Relaxed structures: WMoIrRh

One point defect at a time was put into WMoIrRh: W vacancy; Ir vacancy. The perfect cell has 32 atoms. Its lattice was held, and the atoms relaxed.

WMoIrRh (Pmmm), relaxed in r2SCAN+SOC:
{"group": "Pmmm", "cell": {"a": 3.877, "b": 3.885, "c": 3.9}, "sites": [["Ir", "1d", 0.5, 0, 0.5], ["Mo", "1f", 0.5, 0.5, 0], ["Rh", "1g", 0, 0.5, 0.5], ["W", "1a", 0, 0, 0]]}

A neutral W vacancy in WMoIrRh (Pmmm), 32-atom cell, relaxed in r2SCAN:
{"group": "Fmmm", "cell": {"a": 7.798, "b": 15.504, "c": 15.548}, "sites": [["Ir", "16k", 0.25, 0.1256, 0.25], ["Ir", "16o", 0.2471, 0.1253, 0.5], ["Mo", "16m", 0, 0.1232, 0.1221], ["Mo", "16m", 0, 0.1255, 0.3741], ["Rh", "16j", 0.25, 0.25, 0.1261], ["Rh", "16n", 0.2486, 0, 0.3752], ["W", "4b", 0, 0, 0.5], ["W", "8c", 0, 0.25, 0.25], ["W", "8h", 0, 0.248, 0.5], ["W", "8i", 0, 0, 0.2511]]}

A neutral W vacancy in WMoIrRh (Pmmm), 32-atom cell, relaxed in PBEsol:
{"group": "Fmmm", "cell": {"a": 7.762, "b": 15.441, "c": 15.472}, "sites": [["Ir", "16k", 0.25, 0.1256, 0.25], ["Ir", "16o", 0.2473, 0.1252, 0.5], ["Mo", "16m", 0, 0.1231, 0.1223], ["Mo", "16m", 0, 0.1254, 0.3742], ["Rh", "16j", 0.25, 0.25, 0.126], ["Rh", "16n", 0.2485, 0, 0.3752], ["W", "4b", 0, 0, 0.5], ["W", "8c", 0, 0.25, 0.25], ["W", "8h", 0, 0.2482, 0.5], ["W", "8i", 0, 0, 0.2509]]}

A neutral W vacancy in WMoIrRh (Pmmm), 32-atom cell, relaxed in r2SCAN+SOC:
{"group": "Fmmm", "cell": {"a": 7.8, "b": 15.51, "c": 15.542}, "sites": [["Ir", "16k", 0.25, 0.1256, 0.25], ["Ir", "16o", 0.2471, 0.1253, 0.5], ["Mo", "16m", 0, 0.1231, 0.1221], ["Mo", "16m", 0, 0.1255, 0.3741], ["Rh", "16j", 0.25, 0.25, 0.1261], ["Rh", "16n", 0.2487, 0, 0.3753], ["W", "4b", 0, 0, 0.5], ["W", "8c", 0, 0.25, 0.25], ["W", "8h", 0, 0.2481, 0.5], ["W", "8i", 0, 0, 0.2511]]}

A neutral Ir vacancy in WMoIrRh (Pmmm), 32-atom cell, relaxed in r2SCAN:
{"group": "Fmmm", "cell": {"a": 7.798, "b": 15.504, "c": 15.548}, "sites": [["Ir", "4b", 0, 0, 0.5], ["Ir", "8c", 0, 0.25, 0.25], ["Ir", "8h", 0, 0.2497, 0.5], ["Ir", "8i", 0, 0, 0.2505], ["Mo", "16j", 0.25, 0.25, 0.125], ["Mo", "16n", 0.2444, 0, 0.123], ["Rh", "16m", 0, 0.1242, 0.3758], ["Rh", "16m", 0, 0.1254, 0.1251], ["W", "16k", 0.25, 0.1246, 0.25], ["W", "16o", 0.2463, 0.1242, 0]]}

A neutral Ir vacancy in WMoIrRh (Pmmm), 32-atom cell, relaxed in PBEsol:
{"group": "Fmmm", "cell": {"a": 7.762, "b": 15.441, "c": 15.472}, "sites": [["Ir", "4b", 0, 0, 0.5], ["Ir", "8c", 0, 0.25, 0.25], ["Ir", "8h", 0, 0.2495, 0.5], ["Ir", "8i", 0, 0, 0.2506], ["Mo", "16j", 0.25, 0.25, 0.1248], ["Mo", "16n", 0.2441, 0, 0.123], ["Rh", "16m", 0, 0.1242, 0.3758], ["Rh", "16m", 0, 0.1256, 0.1253], ["W", "16k", 0.25, 0.1245, 0.25], ["W", "16o", 0.2458, 0.124, 0]]}

A neutral Ir vacancy in WMoIrRh (Pmmm), 32-atom cell, relaxed in r2SCAN+SOC:
{"group": "Fmmm", "cell": {"a": 7.8, "b": 15.51, "c": 15.542}, "sites": [["Ir", "4a", 0, 0, 0], ["Ir", "8c", 0, 0.25, 0.25], ["Ir", "8h", 0, 0.2497, 0], ["Ir", "8i", 0, 0, 0.2495], ["Mo", "16j", 0.25, 0.25, 0.1251], ["Mo", "16n", 0.2443, 0, 0.3769], ["Rh", "16m", 0, 0.1242, 0.1243], ["Rh", "16m", 0, 0.1255, 0.3749], ["W", "16k", 0.25, 0.1246, 0.25], ["W", "16o", 0.2465, 0.1244, 0.5]]}
